Relaxed structures: Mg3Lu4Ga

In Mg3Lu4Ga, every Mg atom was replaced by Zn, Cd or In. Each began in the structure of Mg3Lu4Ga, and the atoms and the lattice relaxed within its symmetry.

Mg3Lu4Ga (P4/mmm), relaxed in OFR2 (VASP):
{"group": "P4/mmm", "cell": {"a": 3.6, "c": 14.568}, "sites": [["Ga", "1d", 0.5, 0.5, 0.5], ["Lu", "2g", 0, 0, 0.13], ["Lu", "2g", 0, 0, 0.3877], ["Mg", "1c", 0.5, 0.5, 0], ["Mg", "2h", 0.5, 0.5, 0.2577]]}

Zn3Lu4Ga (P4/mmm), relaxed in PBEsol (VASP):
{"group": "P4/mmm", "cell": {"a": 3.427, "c": 13.801}, "sites": [["Ga", "1d", 0.5, 0.5, 0.5], ["Lu", "2g", 0, 0, 0.1242], ["Lu", "2g", 0, 0, 0.3731], ["Zn", "1c", 0.5, 0.5, 0], ["Zn", "2h", 0.5, 0.5, 0.2478]]}

Cd3Lu4Ga (P4/mmm), relaxed in PBEsol (VASP):
{"group": "P4/mmm", "cell": {"a": 3.553, "c": 14.391}, "sites": [["Cd", "1c", 0.5, 0.5, 0], ["Cd", "2h", 0.5, 0.5, 0.2558], ["Ga", "1d", 0.5, 0.5, 0.5], ["Lu", "2g", 0, 0, 0.1283], ["Lu", "2g", 0, 0, 0.3849]]}

In3Lu4Ga (P4/mmm), relaxed in PBEsol (VASP):
{"group": "P4/mmm", "cell": {"a": 3.305, "c": 16.816}, "sites": [["Ga", "1d", 0.5, 0.5, 0.5], ["In", "1c", 0.5, 0.5, 0], ["In", "2h", 0.5, 0.5, 0.2571], ["Lu", "2g", 0, 0, 0.1285], ["Lu", "2g", 0, 0, 0.3884]]}

In3Lu4Ga (P4/mmm), relaxed in OFR2 (VASP):
{"group": "P4/mmm", "cell": {"a": 3.308, "c": 16.873}, "sites": [["Ga", "1d", 0.5, 0.5, 0.5], ["In", "1c", 0.5, 0.5, 0], ["In", "2h", 0.5, 0.5, 0.2575], ["Lu", "2g", 0, 0, 0.1289], ["Lu", "2g", 0, 0, 0.3891]]}

Zn3Lu4Ga (P4/mmm), held on the lattice of Mg3Lu4Ga, relaxed in r2SCAN (VASP):
{"group": "P4/mmm", "cell": {"a": 3.644, "c": 14.66}, "sites": [["Ga", "1d", 0.5, 0.5, 0.5], ["Lu", "2g", 0, 0, 0.1237], ["Lu", "2g", 0, 0, 0.3735], ["Zn", "1c", 0.5, 0.5, 0], ["Zn", "2h", 0.5, 0.5, 0.2474]]}

Zn3Lu4Ga (P4/mmm), held on the lattice of Mg3Lu4Ga, relaxed in PBEsol (VASP):
{"group": "P4/mmm", "cell": {"a": 3.592, "c": 14.655}, "sites": [["Ga", "1d", 0.5, 0.5, 0.5], ["Lu", "2g", 0, 0, 0.1238], ["Lu", "2g", 0, 0, 0.3733], ["Zn", "1c", 0.5, 0.5, 0], ["Zn", "2h", 0.5, 0.5, 0.2474]]}
